Relaxed structures: SiO2

In SiO2, a fraction x of the Si atoms was replaced by Ge. Every composition used one cell of 12 atoms with 4 of these sites, and the atoms and the lattice relaxed.

SiO2 (P1), relaxed in r2SCAN+D3(BJ)-ATM:
12
Lattice="4.9006 0.0098 -0.013 -1.5547 6.8997 0.0177 -1.5259 -3.4312 5.9872" pbc="T T T"
O 3.021 6.59 0.029
Si 4.047 -0.488 1.522
O 1.258 5.371 1.53
O -0.501 3.404 1.917
O 3.52 0.917 2.107
O 0.381 -1.001 2.447
Si 0.046 4.844 2.452
Si -1.066 2.252 2.929
O 2.502 2.808 3.617
O 0.599 4.585 3.964
O 0.055 2.013 4.081
Si 1.173 3.134 4.448

Si3GeO8 (P1), relaxed in r2SCAN+D3(BJ)-ATM:
12
Lattice="4.9153 0.1035 -0.0529 -1.4279 6.8977 0.0251 -1.6435 -3.478 6.0809" pbc="T T T"
O 2.947 6.81 0.035
Si 3.896 -0.422 1.503
O 1.271 5.391 1.474
O -0.468 3.396 1.812
O 3.304 0.905 2.224
O 0.258 -1.033 2.405
Si 0.065 4.829 2.391
Ge -0.958 2.21 3.013
O 0.626 4.557 3.893
O 0.438 1.914 4.017
O -2.102 2.964 4.068
Si 1.296 3.209 4.52

SiGeO4 (P1), relaxed in PBEsol (doubtful):
12
Lattice="4.991 0.042 -0.1127 -1.5407 7.0094 0.0185 -1.694 -3.528 6.2184" pbc="T T T"
O 2.953 7.015 -0.069
O 1.131 5.319 1.327
Ge 3.94 -0.499 1.473
O -0.648 3.415 1.869
O 3.214 0.852 2.325
Si -0.021 4.844 2.383
O 0.333 -1.063 2.511
Ge -1.075 2.243 3.123
O 0.652 4.607 3.853
O 0.37 1.96 4.081
O -2.189 2.995 4.227
Si 1.261 3.254 4.55

SiGeO4 (P1), relaxed in r2SCAN+D3(BJ)-ATM:
12
Lattice="4.945 0.0298 -0.1361 -1.5437 6.9769 0.0062 -1.7001 -3.523 6.1643" pbc="T T T"
O 4.435 0.044 -0.093
O 1.057 5.293 1.24
Ge 3.869 -0.512 1.435
O -0.684 3.367 1.839
O 3.156 0.81 2.321
Si -0.058 4.799 2.314
O 0.291 -1.101 2.479
Ge -1.083 2.213 3.105
O 0.663 4.574 3.753
O 0.382 1.952 4.019
O -2.151 2.984 4.229
Si 1.253 3.247 4.492

SiGe3O8 (P1), relaxed in PBEsol (doubtful):
12
Lattice="5.1298 0.0435 0.0401 -1.5804 7.1941 0.0933 -1.5554 -3.5135 6.1664" pbc="T T T"
O 3.406 6.767 0.148
Ge 4.28 -0.496 1.656
O 1.332 5.626 1.737
O -0.333 3.659 2.015
O 3.632 1.054 2.133
O 0.462 -1.024 2.653
Si 0.111 5.099 2.672
Ge -1.048 2.403 3.027
O 2.605 3.186 3.599
O 0.548 4.856 4.24
O 0.062 2.035 4.353
Ge 1.255 3.3 4.684

GeO2 (P1), relaxed in r2SCAN+D3(BJ)-ATM:
12
Lattice="5.1373 0.0045 -0.0127 -1.638 7.2605 -0.0529 -1.5937 -3.669 6.2603" pbc="T T T"
O 3.361 6.893 -0.006
O 1.331 5.534 1.427
Ge 4.256 -0.569 1.608
O -0.456 3.503 1.871
O 3.505 0.891 2.184
Ge 0.051 5.061 2.51
O 0.411 -1.022 2.69
Ge -1.131 2.334 2.995
O 2.594 3.133 3.576
O 2.19 -2.426 4.233
O 0.032 2.023 4.274
Ge 1.223 3.269 4.615
